Relaxed structures: Zn2GaAl3O8

Biaxial strain was applied to Zn2GaAl3O8 in the (0001) plane. Positive strain is tensile. Indices refer to the conventional cell of the ordered crystal (R-3m). On the cubic axes of the simpler crystal in which Al and Ga aren't told apart, (0001) is of the type {111}. The atoms and the rest of the lattice relaxed, so that the only stress is the imposed one.

Zn2GaAl3O8 (R-3m), relaxed in r2SCAN:
{"group": "R-3m", "cell": {"a": 5.736, "c": 14.21}, "sites": [["Al", "9e", 0, 0.5, 0], ["Ga", "3b", 0, 0, 0.5], ["O", "6c", 0, 0, 0.2639], ["O", "18h", 0.0325, 0.5162, 0.2577], ["Zn", "6c", 0, 0, 0.1258]]}

Zn2GaAl3O8 (R-3m), relaxed in r2SCAN+D4:
{"group": "R-3m", "cell": {"a": 5.721, "c": 14.174}, "sites": [["Al", "9e", 0, 0.5, 0], ["Ga", "3b", 0, 0, 0.5], ["O", "6c", 0, 0, 0.2638], ["O", "18h", 0.0322, 0.5161, 0.2576], ["Zn", "6c", 0, 0, 0.1259]]}

Zn2GaAl3O8 (R-3m), -1.2% biaxial strain in the (0001) plane, relaxed in r2SCAN:
{"group": "R-3m", "cell": {"a": 5.667, "c": 14.309}, "sites": [["Al", "9e", 0, 0.5, 0], ["Ga", "3b", 0, 0, 0.5], ["O", "6c", 0, 0, 0.2644], ["O", "18h", 0.0314, 0.5157, 0.2575], ["Zn", "6c", 0, 0, 0.1276]]}

Zn2GaAl3O8 (R-3m), -1.2% biaxial strain in the (0001) plane, relaxed in PBEsol:
{"group": "R-3m", "cell": {"a": 5.676, "c": 14.327}, "sites": [["Al", "9e", 0, 0.5, 0], ["Ga", "3b", 0, 0, 0.5], ["O", "6c", 0, 0, 0.2641], ["O", "18h", 0.0307, 0.5154, 0.2575], ["Zn", "6c", 0, 0, 0.1277]]}

Zn2GaAl3O8 (R-3m), -1.2% biaxial strain in the (0001) plane, relaxed in r2SCAN+D4:
{"group": "R-3m", "cell": {"a": 5.652, "c": 14.273}, "sites": [["Al", "9e", 0, 0.5, 0], ["Ga", "3b", 0, 0, 0.5], ["O", "6c", 0, 0, 0.2643], ["O", "18h", 0.0312, 0.5156, 0.2575], ["Zn", "6c", 0, 0, 0.1277]]}

Zn2GaAl3O8 (R-3m), +1.2% biaxial strain in the (0001) plane, relaxed in r2SCAN:
{"group": "R-3m", "cell": {"a": 5.805, "c": 14.114}, "sites": [["Al", "9e", 0, 0.5, 0], ["Ga", "3b", 0, 0, 0.5], ["O", "6c", 0, 0, 0.2635], ["O", "18h", 0.0335, 0.5167, 0.2578], ["Zn", "6c", 0, 0, 0.1242]]}

Zn2GaAl3O8 (R-3m), +1.2% biaxial strain in the (0001) plane, relaxed in PBEsol:
{"group": "R-3m", "cell": {"a": 5.814, "c": 14.128}, "sites": [["Al", "9e", 0, 0.5, 0], ["Ga", "3b", 0, 0, 0.5], ["O", "6c", 0, 0, 0.2633], ["O", "18h", 0.0327, 0.5163, 0.2578], ["Zn", "6c", 0, 0, 0.1243]]}

Zn2GaAl3O8 (R-3m), +1.2% biaxial strain in the (0001) plane, relaxed in r2SCAN+D4:
{"group": "R-3m", "cell": {"a": 5.789, "c": 14.077}, "sites": [["Al", "9e", 0, 0.5, 0], ["Ga", "3b", 0, 0, 0.5], ["O", "6c", 0, 0, 0.2634], ["O", "18h", 0.0332, 0.5166, 0.2578], ["Zn", "6c", 0, 0, 0.1242]]}

Zn2GaAl3O8 (R-3m), +2.4% biaxial strain in the (0001) plane, relaxed in r2SCAN:
{"group": "R-3m", "cell": {"a": 5.874, "c": 14.02}, "sites": [["Al", "9e", 0, 0.5, 0], ["Ga", "3b", 0, 0, 0.5], ["O", "6c", 0, 0, 0.263], ["O", "18h", 0.0345, 0.5172, 0.2579], ["Zn", "6c", 0, 0, 0.1227]]}

Zn2GaAl3O8 (R-3m), +2.4% biaxial strain in the (0001) plane, relaxed in PBEsol:
{"group": "R-3m", "cell": {"a": 5.883, "c": 14.032}, "sites": [["Al", "9e", 0, 0.5, 0], ["Ga", "3b", 0, 0, 0.5], ["O", "6c", 0, 0, 0.2628], ["O", "18h", 0.0336, 0.5168, 0.2579], ["Zn", "6c", 0, 0, 0.1228]]}

Zn2GaAl3O8 (R-3m), +2.4% biaxial strain in the (0001) plane, relaxed in r2SCAN+D4:
{"group": "R-3m", "cell": {"a": 5.858, "c": 13.982}, "sites": [["Al", "9e", 0, 0.5, 0], ["Ga", "3b", 0, 0, 0.5], ["O", "6c", 0, 0, 0.2629], ["O", "18h", 0.0342, 0.5171, 0.2579], ["Zn", "6c", 0, 0, 0.1226]]}

Zn2GaAl3O8 (R-3m), +2.4% biaxial strain in the (0001) plane, other dimensions held, relaxed in r2SCAN:
{"group": "R-3m", "cell": {"a": 5.874, "c": 14.21}, "sites": [["Al", "9e", 0, 0.5, 0], ["Ga", "3b", 0, 0, 0.5], ["O", "6c", 0, 0, 0.2635], ["O", "18h", 0.0346, 0.5173, 0.2579], ["Zn", "6c", 0, 0, 0.1237]]}

Zn2GaAl3O8 (R-3m), +2.4% biaxial strain in the (0001) plane, other dimensions held, relaxed in PBEsol:
{"group": "R-3m", "cell": {"a": 5.883, "c": 14.227}, "sites": [["Al", "9e", 0, 0.5, 0], ["Ga", "3b", 0, 0, 0.5], ["O", "6c", 0, 0, 0.2633], ["O", "18h", 0.0338, 0.5169, 0.2579], ["Zn", "6c", 0, 0, 0.1238]]}

Zn2GaAl3O8 (R-3m), +2.4% biaxial strain in the (0001) plane, other dimensions held, relaxed in r2SCAN+D4:
{"group": "R-3m", "cell": {"a": 5.858, "c": 14.174}, "sites": [["Al", "9e", 0, 0.5, 0], ["Ga", "3b", 0, 0, 0.5], ["O", "6c", 0, 0, 0.2634], ["O", "18h", 0.0344, 0.5172, 0.2579], ["Zn", "6c", 0, 0, 0.1237]]}
